Orthorhombic BaFeV2O7 from first principles

The starting structure is that of SrV3O7 (Pmmn), with the V on one of its sites replaced by Fe, and Sr replaced by Ba.

Method
VASP relaxed the atoms and the lattice in PBE+U, with PBE PAW potentials (O, V_pv, Fe_pv, Ba_sv_GW), a 520 eV cutoff, Gaussian smearing of 0.05 eV, U = 3.25 eV on V d, U = 5.3 eV on Fe d and 4×2×4 k-points along the computed cell's own vectors. r2SCAN was run once at that geometry, with no U, from the same starting spins. The spins are collinear and spin–orbit coupling is left out, so no moment has an orbital part. An atom's moment is the part within a sphere round it, so the atoms' moments needn't add up to the cell's. In a test, such moments on V to Ni lay typically 0.2 to 0.4 μB from measured ordered moments. In a test, a search of spin orders like the one below ended with antiparallel spins for three in four known antiferromagnets, and with parallel ones for seven in eight ferromagnets.

Computing times, on virtual CPUs of a shared server
Method | k-points | Work | Runs | Total CPU time
PBE+U (VASP) | 4×2×4 | 1 cell of 22 atoms, relaxed | 20 | 15 h
r2SCAN (VASP) | 4×2×4 | 1 cell of 22 atoms, fixed geometry | 1 | 91 min
A total includes any relaxation, mostly from another method's geometry, and further runs for band edges, spin states, other properties or references, whose cells and meshes can differ.

The PBE+U formation energy is against the pure elements, each relaxed by the same method but with no U on V or Fe. It includes the fitted corrections of Wang et al. (2021) that the Materials Project uses: −0.687 eV for each O, −1.700 eV for each V and −2.256 eV for each Fe. In a test on known compounds, such values lay typically 0.05 eV per atom from measured enthalpies, and over 0.18 in one case of ten. It doesn't show whether the crystal is stable against other compounds.

Structure
The crystal is orthorhombic (Pmn21). Its 22-atom cell in JSON:
{"lattice_angstrom": [[5.2621, 0.0, 0.0], [0.0, 10.8458, 0.0], [0.0, 0.0, 5.9223]], "species": ["O", "O", "O", "O", "O", "O", "O", "O", "O", "O", "O", "O", "O", "O", "V", "V", "V", "V", "Fe", "Fe", "Ba", "Ba"], "fractional": [[0.4999, 0.9997, 0.595], [0.9999, 0.4997, 0.4027], [0.9999, 0.2086, 0.6105], [0.4999, 0.2892, 0.369], [0.4999, 0.7086, 0.3872], [0.9999, 0.7892, 0.6287], [0.7365, 0.1332, 0.032], [0.2464, 0.3655, 0.9727], [0.7632, 0.6332, 0.9658], [0.2533, 0.8655, 0.025], [0.7533, 0.3655, 0.9727], [0.2632, 0.1332, 0.032], [0.7464, 0.8655, 0.025], [0.2365, 0.6332, 0.9658], [0.4999, 0.2639, 0.0968], [0.4999, 0.7343, 0.112], [0.9999, 0.2343, 0.8858], [0.9999, 0.7639, 0.901], [0.4999, 0.9997, 0.8925], [0.9999, 0.4997, 0.1053], [0.9999, 0.0007, 0.3888], [0.4999, 0.5007, 0.6089]]}

Spin moments in μB, in the same order of atoms:
PBE+U: 0.37 0.37 −0.09 0.00 −0.09 0.00 0.05 0.03 0.05 0.03 0.03 0.05 0.03 0.05 0.10 1.06 1.06 0.10 4.14 4.14 0.00 0.00
r2SCAN: 0.46 0.46 −0.10 0.00 −0.10 0.00 0.07 0.05 0.07 0.05 0.05 0.07 0.05 0.07 0.17 0.97 0.97 0.17 3.94 3.94 0.00 0.00

Results
Property | Method and value
Net spin moment of the 22-atom cell | PBE+U gives 12.00 μB, r2SCAN gives 12.00 μB
Formation energy | PBE+U gives −2.427 eV/atom
Volume | PBE+U gives 15.36 Å³ per atom

In PBE+U the state given has parallel spins, and a gap at the computed k-points. Its spins started with sizes of 3 μB on V and 5 μB on Fe. The crystal was first relaxed from a start with parallel spins, and two other patterns of signs were then tried at that geometry. The first state was taken further. The nearest other had antiparallel spins that don't cancel, with a net moment of 8.00 μB for this cell, and lay 3 meV per atom of Fe or V above it. So small a difference leaves the true order open. While the symmetry was kept, the lowest of these states had partly filled d levels and no gap. So it was relaxed again with no symmetry, which lets the d orbitals fill otherwise. That lowered it by 26 meV per atom, and gave the structure and values here. The orders weren't compared again. Any distortions of under 0.02 Å were then averaged out. The crystal started in the space group Pmmn and ended in Pmn21. That change may belong to this one state at 0 K, and need not be seen in a sample.